Computed properties of NaSbSTe (Pmm2)

This crystal was built from NaBiSTe (Pmm2; itself made from NaBiS2 by substitution) by replacing Bi by Sb.

Method
We optimised the atoms and lattice with plane-wave PBE in our DFT code, keeping the symmetry. We then ran r2SCAN (VASP) on the result. For comparison we relaxed it with the machine-learned potential PET-OMAD-S.

Computing times, on virtual CPUs of a shared Intel Xeon (Granite Rapids) server
Method | k-points | One run
PBE (our DFT code) | 7×6×3 | 4.2 min on 1 CPU
r2SCAN (VASP) | 7×6×3 | not given
PET-OMAD-S | n/a | 1 s on 1 CPU
One run is the wall time to compute the 12-atom cell from scratch, at fixed geometry with those k-points, plus any analysis of its bands, orbitals and charges, which differs between methods.

A machine-learned potential finds that this structure, once disturbed, distorts and gains at least 103 meV per atom. The density of states is a broadened average over interpolated bands, and can be 20% or more from the value at the Fermi level itself. The formation energy's elemental references include the S8 molecule.

Structure
{"space_group": "Pmm2 (No. 25)", "abc_angstrom": [4.296, 5.739, 13.286], "angles": [90, 90, 90], "sites": [["Na", "1a", 0, 0, 0.0482], ["Na", "1a", 0, 0, 0.639], ["Na", "1a", 0, 0, 0.3391], ["S", "1b", 0, 0.5, 0.6706], ["S", "1c", 0.5, 0, 0.5026], ["S", "1c", 0.5, 0, 0.1814], ["Te", "1b", 0, 0.5, 0.0013], ["Te", "1c", 0.5, 0, 0.8381], ["Te", "1b", 0, 0.5, 0.3467], ["Sb", "1d", 0.5, 0.5, 0.7863], ["Sb", "1d", 0.5, 0.5, 0.4948], ["Sb", "1d", 0.5, 0.5, 0.1518]]}

Stability
At 0 K, PET-OMAD-S finds it unstable, with imaginary vibration at the zone centre (down to 250i cm⁻¹).

Properties
Property | PBE | PET-OMAD-S | r2SCAN
Formation energy (eV/atom) | −0.432 | −0.439 | n/a
Volume per atom (Å³) | 27.29 | 25.55 | n/a
Density of states within 0.4 eV of E_F (states/eV per atom) | 0.22 | n/a | 0.18

It has no band gap in PBE, and the states at the Fermi level are mainly Sb p and Te p.